Relaxed structures: In2SnTe

In In2SnTe, one Sn atom in 8 was replaced by P, Ge or Bi. All runs used one cell of 32 atoms, in which the atoms and the lattice relaxed.

In2SnTe (I-42d), relaxed in PBEsol:
{"group": "I-42d", "cell": {"a": 6.648, "c": 13.058}, "sites": [["In", "8d", 0.2319, 0.25, 0.125], ["Sn", "4a", 0, 0, 0], ["Te", "4b", 0, 0, 0.5]]}

P substituting for Sn in In2SnTe (I-42d), 1 in 8, relaxed in PBEsol:
{"group": "I-4", "cell": {"a": 9.365, "c": 25.889}, "sites": [["In", "8g", 0.0046, 0.7574, 0.5621], ["In", "8g", 0.0049, 0.2548, 0.8109], ["In", "8g", 0.0098, 0.266, 0.3161], ["In", "8g", 0.0178, 0.7733, 0.0585], ["P", "2a", 0, 0, 0], ["Sn", "2b", 0, 0, 0.5], ["Sn", "2c", 0, 0.5, 0.25], ["Sn", "2d", 0, 0.5, 0.75], ["Sn", "8g", 0.2421, 0.2534, 0.8759], ["Te", "4e", 0, 0, 0.255], ["Te", "4f", 0, 0.5, 0.0005], ["Te", "8g", 0.2412, 0.2455, 0.122]]}

P substituting for Sn in In2SnTe (I-42d), 1 in 8, relaxed in r2SCAN:
{"group": "I-4", "cell": {"a": 9.401, "c": 26.214}, "sites": [["In", "8g", 0.0059, 0.7586, 0.5623], ["In", "8g", 0.0062, 0.256, 0.811], ["In", "8g", 0.011, 0.2666, 0.3158], ["In", "8g", 0.0176, 0.7735, 0.0584], ["P", "2a", 0, 0, 0], ["Sn", "2b", 0, 0, 0.5], ["Sn", "2c", 0, 0.5, 0.25], ["Sn", "2d", 0, 0.5, 0.75], ["Sn", "8g", 0.2423, 0.2525, 0.8761], ["Te", "4e", 0, 0, 0.2547], ["Te", "4f", 0, 0.5, 0.0001], ["Te", "8g", 0.2417, 0.2457, 0.1221]]}

Ge substituting for Sn in In2SnTe (I-42d), 1 in 8, relaxed in PBEsol:
{"group": "I-4", "cell": {"a": 9.364, "c": 25.987}, "sites": [["Ge", "2a", 0, 0, 0], ["In", "8g", 0.0073, 0.7577, 0.5624], ["In", "8g", 0.0084, 0.2617, 0.3142], ["In", "8g", 0.0092, 0.2577, 0.8121], ["In", "8g", 0.0117, 0.7705, 0.0593], ["Sn", "2b", 0, 0, 0.5], ["Sn", "2c", 0, 0.5, 0.25], ["Sn", "2d", 0, 0.5, 0.75], ["Sn", "8g", 0.2482, 0.2492, 0.8761], ["Te", "4e", 0, 0, 0.252], ["Te", "4f", 0, 0.5, 0.0006], ["Te", "8g", 0.2461, 0.2471, 0.1237]]}

Ge substituting for Sn in In2SnTe (I-42d), 1 in 8, relaxed in r2SCAN:
{"group": "I-4", "cell": {"a": 9.398, "c": 26.299}, "sites": [["Ge", "2a", 0, 0, 0], ["In", "8g", 0.0079, 0.7585, 0.5624], ["In", "8g", 0.0095, 0.2627, 0.3141], ["In", "8g", 0.0099, 0.2587, 0.8122], ["In", "8g", 0.0131, 0.7716, 0.0593], ["Sn", "2b", 0, 0, 0.5], ["Sn", "2c", 0, 0.5, 0.25], ["Sn", "2d", 0, 0.5, 0.75], ["Sn", "8g", 0.248, 0.2494, 0.8761], ["Te", "4e", 0, 0, 0.2519], ["Te", "4f", 0, 0.5, 0.0005], ["Te", "8g", 0.2459, 0.2472, 0.1237]]}

Bi substituting for Sn in In2SnTe (I-42d), 1 in 8, relaxed in PBEsol:
{"group": "I-4", "cell": {"a": 9.428, "c": 26.217}, "sites": [["Bi", "2a", 0, 0, 0], ["In", "8g", 0.0044, 0.258, 0.8116], ["In", "8g", 0.0085, 0.7604, 0.5623], ["In", "8g", 0.0108, 0.2601, 0.3124], ["In", "8g", 0.0129, 0.7501, 0.0655], ["Sn", "2b", 0, 0, 0.5], ["Sn", "2c", 0, 0.5, 0.25], ["Sn", "2d", 0, 0.5, 0.75], ["Sn", "8g", 0.2444, 0.746, 0.6266], ["Te", "4e", 0, 0, 0.2507], ["Te", "4f", 0, 0.5, 0.5006], ["Te", "8g", 0.2481, 0.7496, 0.3753]]}

Bi substituting for Sn in In2SnTe (I-42d), 1 in 8, relaxed in r2SCAN:
{"group": "I-4", "cell": {"a": 9.461, "c": 26.553}, "sites": [["Bi", "2a", 0, 0, 0], ["In", "8g", 0.0062, 0.2591, 0.8117], ["In", "8g", 0.0096, 0.7614, 0.5624], ["In", "8g", 0.0117, 0.2608, 0.3123], ["In", "8g", 0.0127, 0.7509, 0.0654], ["Sn", "2b", 0, 0, 0.5], ["Sn", "2c", 0, 0.5, 0.25], ["Sn", "2d", 0, 0.5, 0.75], ["Sn", "8g", 0.2451, 0.7466, 0.6263], ["Te", "4e", 0, 0, 0.2505], ["Te", "4f", 0, 0.5, 0.5005], ["Te", "8g", 0.2483, 0.75, 0.3752]]}
